Orthorhombic BaAg2ZnSn from first principles

BaAg2ZnSn was derived from BaAg2GaSn (Imm2) by replacing Ga by Zn.

Our DFT code relaxed the cell in r2SCAN, with our DFT code's soft PAW datasets, plane waves to 500 eV, Gaussian smearing of 0.1 eV. A copy was also relaxed with PBEsol (our DFT code).

Computing times, on virtual CPUs of a shared AMD EPYC server
Method | k-points | One run
r2SCAN (our DFT code) | 9×9×9 | 2.2 min on 1 CPU
PBEsol (our DFT code) | 9×9×9 | 85 s on 1 CPU
r2SCAN+SOC (our DFT code) | 9×9×9 | 2.9 min on 2 CPUs
r2SCAN-L (VASP) | 9×9×9 | not given
HSE06 (our DFT code) | 7×7×7 | 2.4 min on 6 CPUs
HSEsol (our DFT code) | 7×7×7 | 3.1 min on 6 CPUs
One run is the wall time to compute the 5-atom cell from scratch, at fixed geometry with those k-points, plus any analysis of its bands, orbitals and charges, which differs between methods.

The plasma energy is the unscreened one, from the bands' slopes on the Fermi surface, which was sampled on a fine grid of its own, and not on the k-mesh. It is not the plasmon's energy, which is shifted by transitions between bands. Among metals that have been measured, Drude fits to optical data mostly come within 10% of such values for simple and noble metals. They are up to about 40% lower for transition metals and their compounds, and lower still for strongly correlated ones. The mean over directions is a root mean square. The product ρλ of resistivity and mean free path follows from the Fermi surface alone, which was sampled on a fine grid of its own, and not on the k-mesh. It assumes one mean free path λ for all electrons, and gives neither ρ nor λ by itself. The smaller it is, the less resistivity a thin film's or wire's surfaces add. As a guide to real films it is rough: among metals that have been measured, fits to resistivity against thickness match it for some, and are larger for most, at times tenfold. The mean over directions is a harmonic one.

data_BaAg2ZnSn
_symmetry_space_group_name_H-M 'Imm2'
_symmetry_Int_Tables_number 44
_cell_length_a 4.656
_cell_length_b 4.734
_cell_length_c 11.289
_cell_angle_alpha 90
_cell_angle_beta 90
_cell_angle_gamma 90
loop_
_atom_site_label
_atom_site_fract_x
_atom_site_fract_y
_atom_site_fract_z
Zn1 0 0 0.3818
Ag1 0 0 0.6161
Ag2 0 0.5 0.2632
Sn1 0.5 0 0.254
Ba1 0 0 0.0038

At 0 K, the machine-learned potential PET-OMat-S finds no imaginary vibration in a supercell of 40 atoms.

Method | Formation energy (eV/atom) | Volume per atom (Å³) | Drude plasma energy (mean over directions), in eV | Resistivity times mean free path, ρλ (mean over directions), in 10⁻¹⁶ Ω m²
r2SCAN | −0.318 | 24.88 | 4.17 | 21.2
PBEsol | −0.306 | 23.93 | 4.21 | 19.9

It has no band gap in r2SCAN. It has none in HSE06 or HSEsol either.